Computed properties of BaSrP2O6 (Cm)

This crystal was derived from BaBiO3 (C2/m) by replacing 50% of the Ba by Sr in an ordered pattern, then replacing Bi by P.

How was it computed?
r2SCAN: meta-GGA DFT (VASP), gave the structure
HSE06: hybrid DFT (VASP), at the r2SCAN geometry

Computing times, on virtual CPUs of a shared Intel Xeon server
Method | k-points | One run
r2SCAN (VASP) | 6×6×6 | 5.5 min on 2 CPUs
HSE06 (VASP) | 3×3×3 | 3.6 min on 16 CPUs
One run is the wall time to compute the 10-atom cell from scratch, at fixed geometry with those k-points, plus any analysis of its bands, orbitals and charges, which differs between methods.

An atom moved by 1.4 Å as the cell relaxed, so its bonds may not be those that it was built with. The cell's proportions changed by 33% as it relaxed. A machine-learned potential finds that this structure, once disturbed, distorts and gains at least 207 meV per atom. The formation energy's elemental references include orthorhombic P. Optical values are for the mean permittivity over polarisations, from direct transitions, broadened by 0.1 eV or more, and lack excitons, local fields and phonons. They have a k-mesh of their own (8×8×8), which can leave them a few per cent off. The onset of absorption is not the band gap. In tests on known crystals, it was typically 23% too low in PBEsol and 8% too low in r2SCAN.

Where are the atoms?
The crystal is monoclinic (Cm). Its primitive cell in fractional coordinates:
a, b, c = 5.712, 5.712, 6.759 Å; α, β, γ = 116.69°, 116.69°, 55°
O 0.2901 0.2901 0.3804
O 0.7953 0.7953 0.669
O 0.734 0.2625 0.356
O 0.2855 0.7974 0.7927
O 0.7974 0.2855 0.7927
O 0.2625 0.734 0.356
Sr 0.2084 0.2084 0.6646
Ba 0.7005 0.7005 0.2014
P 0.9713 0.9713 0.8498
P 0.4549 0.4549 0.4373

What is known of its stability?
At 0 K, the machine-learned potential MACE-MPA-0 finds it unstable, with imaginary vibration at the zone centre (down to 115i cm⁻¹).

What does the calculation predict?
Band gap (eV): r2SCAN gives 0.86, HSE06 gives 1.43
Formation energy (eV/atom): r2SCAN gives −2.609
Volume per atom (Å³): r2SCAN gives 15.58
Onset of strong absorption (10 per μm), in eV: r2SCAN gives 1.22

In r2SCAN the gap is indirect; the valence edge is mainly O p and P p; the conduction edge is mainly O p and P p. The machine-learned potential MACE-MPA-0 disagrees on the volume per atom, giving 17.06 Å³. PBEsol in the program GPAW disagrees on the onset of strong absorption (10 per μm), giving 1.58 eV.